Relaxed structures: Hg5SSe4

A uniaxial stress strained Hg5SSe4 along [0001]. Positive strain is tensile. Indices refer to the conventional cell of the ordered crystal (R3m). On the cubic axes of the simpler crystal in which S and Se aren't told apart, [0001] is of the type <111>. The atoms and the rest of the lattice relaxed, so that the only stress is the imposed one.

Hg5SSe4 (R3m), relaxed in PBE (CP2K):
{"group": "R3m", "cell": {"a": 4.407, "c": 54.007}, "sites": [["Hg", "3a", 0, 0, 0.0021], ["Hg", "3a", 0, 0, 0.2001], ["Hg", "3a", 0, 0, 0.3979], ["Hg", "3a", 0, 0, 0.6011], ["Hg", "3a", 0, 0, 0.799], ["S", "3a", 0, 0, 0.0504], ["Se", "3a", 0, 0, 0.2503], ["Se", "3a", 0, 0, 0.4484], ["Se", "3a", 0, 0, 0.6513], ["Se", "3a", 0, 0, 0.8493]]}

Hg5SSe4 (R3m), -2% uniaxial strain along [0001], relaxed in PBEsol (VASP):
{"group": "R3m", "cell": {"a": 4.336, "c": 51.755}, "sites": [["Hg", "3a", 0, 0, 0.0018], ["Hg", "3a", 0, 0, 0.1996], ["Hg", "3a", 0, 0, 0.3974], ["Hg", "3a", 0, 0, 0.6007], ["Hg", "3a", 0, 0, 0.7986], ["S", "3a", 0, 0, 0.0509], ["Se", "3a", 0, 0, 0.2508], ["Se", "3a", 0, 0, 0.4487], ["Se", "3a", 0, 0, 0.6518], ["Se", "3a", 0, 0, 0.8497]]}

Hg5SSe4 (R3m), -2% uniaxial strain along [0001], relaxed in r2SCAN (VASP):
{"group": "R3m", "cell": {"a": 4.373, "c": 52.145}, "sites": [["Hg", "3a", 0, 0, 0.2014], ["Hg", "3a", 0, 0, 0.3994], ["Hg", "3a", 0, 0, 0.6026], ["Hg", "3a", 0, 0, 0.8004], ["Hg", "3a", 0, 0, 0.9983], ["S", "3a", 0, 0, 0.9491], ["Se", "3a", 0, 0, 0.1502], ["Se", "3a", 0, 0, 0.3482], ["Se", "3a", 0, 0, 0.5512], ["Se", "3a", 0, 0, 0.7492]]}

Hg5SSe4 (R3m), -2% uniaxial strain along [0001], relaxed in PBE (CP2K):
{"group": "R3m", "cell": {"a": 4.433, "c": 52.927}, "sites": [["Hg", "3a", 0, 0, 0.0018], ["Hg", "3a", 0, 0, 0.1997], ["Hg", "3a", 0, 0, 0.3975], ["Hg", "3a", 0, 0, 0.6007], ["Hg", "3a", 0, 0, 0.7986], ["S", "3a", 0, 0, 0.0508], ["Se", "3a", 0, 0, 0.2507], ["Se", "3a", 0, 0, 0.4487], ["Se", "3a", 0, 0, 0.6517], ["Se", "3a", 0, 0, 0.8497]]}

Hg5SSe4 (R3m), -1% uniaxial strain along [0001], relaxed in PBEsol (VASP):
{"group": "R3m", "cell": {"a": 4.322, "c": 52.284}, "sites": [["Hg", "3a", 0, 0, 0.002], ["Hg", "3a", 0, 0, 0.1999], ["Hg", "3a", 0, 0, 0.3976], ["Hg", "3a", 0, 0, 0.6009], ["Hg", "3a", 0, 0, 0.7988], ["S", "3a", 0, 0, 0.0507], ["Se", "3a", 0, 0, 0.2505], ["Se", "3a", 0, 0, 0.4485], ["Se", "3a", 0, 0, 0.6516], ["Se", "3a", 0, 0, 0.8495]]}

Hg5SSe4 (R3m), -1% uniaxial strain along [0001], relaxed in r2SCAN (VASP):
{"group": "R3m", "cell": {"a": 4.356, "c": 52.677}, "sites": [["Hg", "3a", 0, 0, 0.0019], ["Hg", "3a", 0, 0, 0.1998], ["Hg", "3a", 0, 0, 0.3976], ["Hg", "3a", 0, 0, 0.6009], ["Hg", "3a", 0, 0, 0.7988], ["S", "3a", 0, 0, 0.0507], ["Se", "3a", 0, 0, 0.2506], ["Se", "3a", 0, 0, 0.4486], ["Se", "3a", 0, 0, 0.6516], ["Se", "3a", 0, 0, 0.8495]]}

Hg5SSe4 (R3m), -1% uniaxial strain along [0001], relaxed in PBE (CP2K):
{"group": "R3m", "cell": {"a": 4.42, "c": 53.467}, "sites": [["Hg", "3a", 0, 0, 0.002], ["Hg", "3a", 0, 0, 0.1999], ["Hg", "3a", 0, 0, 0.3977], ["Hg", "3a", 0, 0, 0.6009], ["Hg", "3a", 0, 0, 0.7988], ["S", "3a", 0, 0, 0.0506], ["Se", "3a", 0, 0, 0.2505], ["Se", "3a", 0, 0, 0.4486], ["Se", "3a", 0, 0, 0.6515], ["Se", "3a", 0, 0, 0.8495]]}

Hg5SSe4 (R3m), +1% uniaxial strain along [0001], relaxed in PBEsol (VASP):
{"group": "R3m", "cell": {"a": 4.295, "c": 53.34}, "sites": [["Hg", "3a", 0, 0, 0.2007], ["Hg", "3a", 0, 0, 0.3987], ["Hg", "3a", 0, 0, 0.602], ["Hg", "3a", 0, 0, 0.7997], ["Hg", "3a", 0, 0, 0.9977], ["S", "3a", 0, 0, 0.9498], ["Se", "3a", 0, 0, 0.1509], ["Se", "3a", 0, 0, 0.3489], ["Se", "3a", 0, 0, 0.5518], ["Se", "3a", 0, 0, 0.7499]]}

Hg5SSe4 (R3m), +1% uniaxial strain along [0001], relaxed in r2SCAN (VASP):
{"group": "R3m", "cell": {"a": 4.328, "c": 53.741}, "sites": [["Hg", "3a", 0, 0, 0.2007], ["Hg", "3a", 0, 0, 0.3987], ["Hg", "3a", 0, 0, 0.6019], ["Hg", "3a", 0, 0, 0.7997], ["Hg", "3a", 0, 0, 0.9977], ["S", "3a", 0, 0, 0.9498], ["Se", "3a", 0, 0, 0.1509], ["Se", "3a", 0, 0, 0.3489], ["Se", "3a", 0, 0, 0.5518], ["Se", "3a", 0, 0, 0.7499]]}

Hg5SSe4 (R3m), +1% uniaxial strain along [0001], relaxed in PBE (CP2K):
{"group": "R3m", "cell": {"a": 4.394, "c": 54.548}, "sites": [["Hg", "3a", 0, 0, 0.2008], ["Hg", "3a", 0, 0, 0.3987], ["Hg", "3a", 0, 0, 0.6019], ["Hg", "3a", 0, 0, 0.7997], ["Hg", "3a", 0, 0, 0.9977], ["S", "3a", 0, 0, 0.9498], ["Se", "3a", 0, 0, 0.1508], ["Se", "3a", 0, 0, 0.3488], ["Se", "3a", 0, 0, 0.5518], ["Se", "3a", 0, 0, 0.7498]]}

Hg5SSe4 (R3m), +2% uniaxial strain along [0001], relaxed in PBEsol (VASP):
{"group": "R3m", "cell": {"a": 4.281, "c": 53.868}, "sites": [["Hg", "3a", 0, 0, 0.2005], ["Hg", "3a", 0, 0, 0.3985], ["Hg", "3a", 0, 0, 0.6018], ["Hg", "3a", 0, 0, 0.7995], ["Hg", "3a", 0, 0, 0.9975], ["S", "3a", 0, 0, 0.95], ["Se", "3a", 0, 0, 0.1511], ["Se", "3a", 0, 0, 0.3491], ["Se", "3a", 0, 0, 0.552], ["Se", "3a", 0, 0, 0.7501]]}

Hg5SSe4 (R3m), +2% uniaxial strain along [0001], relaxed in r2SCAN (VASP):
{"group": "R3m", "cell": {"a": 4.315, "c": 54.273}, "sites": [["Hg", "3a", 0, 0, 0.0025], ["Hg", "3a", 0, 0, 0.2005], ["Hg", "3a", 0, 0, 0.3983], ["Hg", "3a", 0, 0, 0.6015], ["Hg", "3a", 0, 0, 0.7995], ["S", "3a", 0, 0, 0.05], ["Se", "3a", 0, 0, 0.2499], ["Se", "3a", 0, 0, 0.448], ["Se", "3a", 0, 0, 0.6509], ["Se", "3a", 0, 0, 0.8489]]}

Hg5SSe4 (R3m), +2% uniaxial strain along [0001], relaxed in PBE (CP2K):
{"group": "R3m", "cell": {"a": 4.381, "c": 55.088}, "sites": [["Hg", "3a", 0, 0, 0.2006], ["Hg", "3a", 0, 0, 0.3986], ["Hg", "3a", 0, 0, 0.6018], ["Hg", "3a", 0, 0, 0.7996], ["Hg", "3a", 0, 0, 0.9975], ["S", "3a", 0, 0, 0.95], ["Se", "3a", 0, 0, 0.151], ["Se", "3a", 0, 0, 0.349], ["Se", "3a", 0, 0, 0.5519], ["Se", "3a", 0, 0, 0.75]]}

Hg5SSe4 (R3m), +2% uniaxial strain along [0001], other dimensions held, relaxed in PBEsol (VASP):
{"group": "R3m", "cell": {"a": 4.308, "c": 53.868}, "sites": [["Hg", "3a", 0, 0, 0.0024], ["Hg", "3a", 0, 0, 0.2004], ["Hg", "3a", 0, 0, 0.3982], ["Hg", "3a", 0, 0, 0.6014], ["Hg", "3a", 0, 0, 0.7994], ["S", "3a", 0, 0, 0.0501], ["Se", "3a", 0, 0, 0.25], ["Se", "3a", 0, 0, 0.4481], ["Se", "3a", 0, 0, 0.651], ["Se", "3a", 0, 0, 0.8491]]}

Hg5SSe4 (R3m), +2% uniaxial strain along [0001], other dimensions held, relaxed in r2SCAN (VASP):
{"group": "R3m", "cell": {"a": 4.343, "c": 54.273}, "sites": [["Hg", "3a", 0, 0, 0.0024], ["Hg", "3a", 0, 0, 0.2004], ["Hg", "3a", 0, 0, 0.3982], ["Hg", "3a", 0, 0, 0.6014], ["Hg", "3a", 0, 0, 0.7994], ["S", "3a", 0, 0, 0.0501], ["Se", "3a", 0, 0, 0.25], ["Se", "3a", 0, 0, 0.4481], ["Se", "3a", 0, 0, 0.651], ["Se", "3a", 0, 0, 0.8491]]}

Hg5SSe4 (R3m), +2% uniaxial strain along [0001], other dimensions held, relaxed in PBE (CP2K):
{"group": "R3m", "cell": {"a": 4.407, "c": 55.088}, "sites": [["Hg", "3a", 0, 0, 0.0023], ["Hg", "3a", 0, 0, 0.2003], ["Hg", "3a", 0, 0, 0.3982], ["Hg", "3a", 0, 0, 0.6013], ["Hg", "3a", 0, 0, 0.7993], ["S", "3a", 0, 0, 0.05], ["Se", "3a", 0, 0, 0.2501], ["Se", "3a", 0, 0, 0.4482], ["Se", "3a", 0, 0, 0.6511], ["Se", "3a", 0, 0, 0.8491]]}
